Relaxed structures: InAl5N6

In InAl5N6, one Al atom in 20 (site 1 of 5) was replaced by Zn or Ge. All runs used one cell of 48 atoms, in which the atoms and the lattice relaxed.

Zn substituting for Al (site 1 of 5) in InAl5N6 (P3m1), 1 in 20, relaxed in PBEsol (VASP):
{"group": "P3m1", "cell": {"a": 6.349, "c": 15.544}, "sites": [["Al", "1a", 0, 0, 0.514], ["Al", "1a", 0, 0, 0.8338], ["Al", "1b", "1/3", "2/3", 0.674], ["Al", "1b", "1/3", "2/3", 0.9929], ["Al", "3d", 0.0004, 0.5002, 0.8333], ["Al", "3d", 0.3331, 0.1666, 0.674], ["Al", "3d", 0.3344, 0.1672, 0.9931], ["Al", "3d", 0.5, 0.0001, 0.5146], ["Al", "3d", 0.5001, 0.0002, 0.1525], ["In", "1b", "1/3", "2/3", 0.3365], ["In", "3d", 0.3353, 0.1676, 0.3374], ["N", "1a", 0, 0, 0.2797], ["N", "1a", 0, 0, 0.6359], ["N", "1a", 0, 0, 0.9555], ["N", "1b", "1/3", "2/3", 0.1161], ["N", "1b", "1/3", "2/3", 0.4771], ["N", "1b", "1/3", "2/3", 0.7953], ["N", "3d", 0.0001, 0.5, 0.2751], ["N", "3d", 0.0002, 0.5001, 0.6363], ["N", "3d", 0.0011, 0.5005, 0.9548], ["N", "3d", 0.3332, 0.1666, 0.7956], ["N", "3d", 0.3343, 0.1671, 0.4778], ["N", "3d", 0.348, 0.174, 0.1141], ["Zn", "1a", 0, 0, 0.1531]]}

Ge substituting for Al (site 1 of 5) in InAl5N6 (P3m1), 1 in 20, relaxed in PBEsol (VASP):
{"group": "P3m1", "cell": {"a": 6.343, "c": 15.547}, "sites": [["Al", "1a", 0, 0, 0.5147], ["Al", "1a", 0, 0, 0.8319], ["Al", "1b", "1/3", "2/3", 0.674], ["Al", "1b", "1/3", "2/3", 0.9921], ["Al", "3d", 0.0001, 0.5, 0.5156], ["Al", "3d", 0.0004, 0.5002, 0.8321], ["Al", "3d", 0.004, 0.502, 0.155], ["Al", "3d", 0.3332, 0.1666, 0.6737], ["Al", "3d", 0.3336, 0.1668, 0.9896], ["Ge", "1a", 0, 0, 0.1522], ["In", "1b", "1/3", "2/3", 0.3375], ["In", "3d", 0.3313, 0.1657, 0.3376], ["N", "1a", 0, 0, 0.2693], ["N", "1a", 0, 0, 0.638], ["N", "1a", 0, 0, 0.9548], ["N", "1b", "1/3", "2/3", 0.1145], ["N", "1b", "1/3", "2/3", 0.4799], ["N", "1b", "1/3", "2/3", 0.7967], ["N", "3d", 0.0002, 0.5001, 0.9551], ["N", "3d", 0.0003, 0.5002, 0.6385], ["N", "3d", 0.3324, 0.1662, 0.1133], ["N", "3d", 0.3333, 0.1667, 0.7967], ["N", "3d", 0.3344, 0.1672, 0.4803], ["N", "3d", 0.5007, 0.0014, 0.2739]]}
